Relaxed structures: RuGeSi

In RuGeSi, every Ru atom was replaced by Mo, W or Pt. Each began in the structure of RuGeSi, and the atoms and the lattice relaxed within its symmetry.

RuGeSi (P-62m), relaxed in optB88-vdW (VASP):
{"group": "P-62m", "cell": {"a": 6.768, "c": 3.443}, "sites": [["Ge", "3g", 0, 0.6176, 0.5], ["Ru", "3f", 0, 0.2575, 0], ["Si", "1b", 0, 0, 0.5], ["Si", "2c", "1/3", "2/3", 0]]}

RuGeSi (P-62m), relaxed in vdW-DF3-opt1 (Quantum ESPRESSO):
{"group": "P-62m", "cell": {"a": 6.715, "c": 3.386}, "sites": [["Ge", "3g", 0, 0.6172, 0.5], ["Ru", "3f", 0, 0.2584, 0], ["Si", "1b", 0, 0, 0.5], ["Si", "2c", "1/3", "2/3", 0]]}

RuGeSi (P-62m), relaxed in r2SCAN (VASP):
{"group": "P-62m", "cell": {"a": 6.676, "c": 3.403}, "sites": [["Ge", "3g", 0, 0.619, 0.5], ["Ru", "3f", 0, 0.2578, 0], ["Si", "1b", 0, 0, 0.5], ["Si", "2c", "1/3", "2/3", 0]]}

RuGeSi (P-62m), relaxed in HSE06 (our DFT code):
{"group": "P-62m", "cell": {"a": 6.687, "c": 3.337}, "sites": [["Ge", "3g", 0, 0.6191, 0.5], ["Ru", "3f", 0, 0.2568, 0], ["Si", "1b", 0, 0, 0.5], ["Si", "2c", "1/3", "2/3", 0]]}

MoGeSi (P-62m), unstable to distortion according to a learned potential, relaxed in optB88-vdW (VASP):
{"group": "P-62m", "cell": {"a": 6.923, "c": 3.385}, "sites": [["Ge", "3g", 0, 0.6185, 0.5], ["Mo", "3f", 0, 0.2713, 0], ["Si", "1b", 0, 0, 0.5], ["Si", "2c", "1/3", "2/3", 0]]}

MoGeSi (P-62m), unstable to distortion according to a learned potential, relaxed in vdW-DF3-opt1 (Quantum ESPRESSO):
{"group": "P-62m", "cell": {"a": 6.87, "c": 3.337}, "sites": [["Ge", "3g", 0, 0.6187, 0.5], ["Mo", "3f", 0, 0.2716, 0], ["Si", "1b", 0, 0, 0.5], ["Si", "2c", "1/3", "2/3", 0]]}

MoGeSi (P-62m), unstable to distortion according to a learned potential, relaxed in r2SCAN (VASP):
{"group": "P-62m", "cell": {"a": 6.836, "c": 3.365}, "sites": [["Ge", "3g", 0, 0.6195, 0.5], ["Mo", "3f", 0, 0.2701, 0], ["Si", "1b", 0, 0, 0.5], ["Si", "2c", "1/3", "2/3", 0]]}

MoGeSi (P-62m), unstable to distortion according to a learned potential, relaxed in HSE06 (our DFT code):
{"group": "P-62m", "cell": {"a": 6.818, "c": 3.328}, "sites": [["Ge", "3g", 0, 0.6198, 0.5], ["Mo", "3f", 0, 0.2709, 0], ["Si", "1b", 0, 0, 0.5], ["Si", "2c", "1/3", "2/3", 0]]}

WGeSi (P-62m), unstable to distortion according to a learned potential, relaxed in optB88-vdW (VASP):
{"group": "P-62m", "cell": {"a": 6.946, "c": 3.387}, "sites": [["Ge", "3g", 0, 0.6176, 0.5], ["Si", "1b", 0, 0, 0.5], ["Si", "2c", "1/3", "2/3", 0], ["W", "3f", 0, 0.2703, 0]]}

WGeSi (P-62m), unstable to distortion according to a learned potential, relaxed in vdW-DF3-opt1 (Quantum ESPRESSO):
{"group": "P-62m", "cell": {"a": 6.898, "c": 3.339}, "sites": [["Ge", "3g", 0, 0.6178, 0.5], ["Si", "1b", 0, 0, 0.5], ["Si", "2c", "1/3", "2/3", 0], ["W", "3f", 0, 0.2709, 0]]}

WGeSi (P-62m), unstable to distortion according to a learned potential, relaxed in r2SCAN (VASP):
{"group": "P-62m", "cell": {"a": 6.853, "c": 3.368}, "sites": [["Ge", "3g", 0, 0.6186, 0.5], ["Si", "1b", 0, 0, 0.5], ["Si", "2c", "1/3", "2/3", 0], ["W", "3f", 0, 0.2689, 0]]}

WGeSi (P-62m), unstable to distortion according to a learned potential, relaxed in HSE06 (our DFT code):
{"group": "P-62m", "cell": {"a": 6.855, "c": 3.337}, "sites": [["Ge", "3g", 0, 0.6186, 0.5], ["Si", "1b", 0, 0, 0.5], ["Si", "2c", "1/3", "2/3", 0], ["W", "3f", 0, 0.27, 0]]}

PtGeSi (P-62m), unstable to distortion according to a learned potential, relaxed in optB88-vdW (VASP):
{"group": "P-62m", "cell": {"a": 6.484, "c": 4.216}, "sites": [["Ge", "3g", 0, 0.5331, 0.5], ["Pt", "3f", 0, 0.2509, 0], ["Si", "1b", 0, 0, 0.5], ["Si", "2c", "1/3", "2/3", 0]]}

PtGeSi (P-62m), unstable to distortion according to a learned potential, relaxed in vdW-DF3-opt1 (Quantum ESPRESSO):
{"group": "P-62m", "cell": {"a": 6.425, "c": 4.143}, "sites": [["Ge", "3g", 0, 0.5366, 0.5], ["Pt", "3f", 0, 0.2497, 0], ["Si", "1b", 0, 0, 0.5], ["Si", "2c", "1/3", "2/3", 0]]}

PtGeSi (P-62m), unstable to distortion according to a learned potential, relaxed in r2SCAN (VASP) (doubtful: it relaxed to a cell whose proportions differ from the given one's by over 8%):
{"group": "P-62m", "cell": {"a": 6.343, "c": 4.421}, "sites": [["Ge", "3g", 0, 0.4415, 0.5], ["Pt", "3f", 0, 0.2491, 0], ["Si", "1b", 0, 0, 0.5], ["Si", "2c", "1/3", "2/3", 0]]}

PtGeSi (P-62m), unstable to distortion according to a learned potential, relaxed in HSE06 (our DFT code) (doubtful: this method may have relaxed the cell to another structure than the given one):
{"group": "P-62m", "cell": {"a": 6.324, "c": 4.377}, "sites": [["Ge", "3g", 0, 0.4539, 0.5], ["Pt", "3f", 0, 0.2486, 0], ["Si", "1b", 0, 0, 0.5], ["Si", "2c", "1/3", "2/3", 0]]}

WGeSi (P-62m), held on the lattice of RuGeSi, relaxed in PBEsol (our DFT code):
{"group": "P-62m", "cell": {"a": 6.685, "c": 3.352}, "sites": [["Ge", "3g", 0, 0.6134, 0.5], ["Si", "1b", 0, 0, 0.5], ["Si", "2c", "1/3", "2/3", 0], ["W", "3f", 0, 0.2677, 0]]}

WGeSi (P-62m), held on the lattice of RuGeSi, relaxed in optB88-vdW (VASP):
{"group": "P-62m", "cell": {"a": 6.768, "c": 3.443}, "sites": [["Ge", "3g", 0, 0.6131, 0.5], ["Si", "1b", 0, 0, 0.5], ["Si", "2c", "1/3", "2/3", 0], ["W", "3f", 0, 0.2674, 0]]}

WGeSi (P-62m), held on the lattice of RuGeSi, relaxed in vdW-DF3-opt1 (Quantum ESPRESSO):
{"group": "P-62m", "cell": {"a": 6.716, "c": 3.385}, "sites": [["Ge", "3g", 0, 0.6131, 0.5], ["Si", "1b", 0, 0, 0.5], ["Si", "2c", "1/3", "2/3", 0], ["W", "3f", 0, 0.2677, 0]]}

WGeSi (P-62m), held on the lattice of RuGeSi, relaxed in r2SCAN (VASP):
{"group": "P-62m", "cell": {"a": 6.676, "c": 3.403}, "sites": [["Ge", "3g", 0, 0.6142, 0.5], ["Si", "1b", 0, 0, 0.5], ["Si", "2c", "1/3", "2/3", 0], ["W", "3f", 0, 0.2667, 0]]}

WGeSi (P-62m), held on the lattice of RuGeSi, relaxed in HSE06 (our DFT code):
{"group": "P-62m", "cell": {"a": 6.686, "c": 3.338}, "sites": [["Ge", "3g", 0, 0.6147, 0.5], ["Si", "1b", 0, 0, 0.5], ["Si", "2c", "1/3", "2/3", 0], ["W", "3f", 0, 0.2686, 0]]}
